Monoclinic Pd3Pt3SiGe2 from first principles

This crystal was built from PdPtGe (Pm; itself made from Pd2Ge by substitution) by replacing 33.3% of the Ge by Si in an ordered pattern.

The geometry is from PBEsol (420 eV cutoff) under symmetry constraints. Values from the machine-learned potential PET-OMat-S follow a separate relaxation.

Computing times, on virtual CPUs of a shared Intel Xeon (Granite Rapids) server
Method | k-points | One run
PBEsol | 6×9×6 | 4.9 min on 2 CPUs
r2SCAN | 6×9×6 | 2.9 min on 2 CPUs
PET-OMat-S | n/a | under 1 s on 1 CPU
One run is the wall time to compute the 9-atom cell from scratch, at fixed geometry with those k-points, plus any analysis of its bands, orbitals and charges, which differs between methods.

The density of states is a broadened average over interpolated bands, and can be 20% or more from the value at the Fermi level itself.

The crystal is monoclinic (Pm). Its primitive cell in extended XYZ format, in Å:
9
Lattice="3.2642 0.0001 5.6131 0 -3.5751 0 3.337 0 -5.6553" pbc="T T T"
Si 3.269 0 1.824
Ge 3.299 0 -1.902
Ge 3.259 -1.787 5.583
Pd 5.278 -1.787 2.166
Pd 2.058 -1.788 3.31
Pd 4.19 -3.575 -4.148
Pt 2.602 -1.787 0.209
Pt 4.16 -3.575 4.04
Pt 4.817 -3.575 -0.023

At 0 K, PET-OMat-S finds no imaginary vibration in a supercell of 72 atoms. Its PBEsol energy of mixing from PdPtGe and PdPtSi in the P1 structure is +4 meV/atom.

Formation energy (eV/atom): PBEsol gives −0.580, PET-OMat-S gives −0.540
Volume per atom (Å³): PBEsol gives 14.77, PET-OMat-S gives 15.44
Bulk modulus (GPa): PET-OMat-S gives 162
Density of states within 0.4 eV of E_F (states/eV per atom): PBEsol gives 0.21

It has no band gap in PBEsol.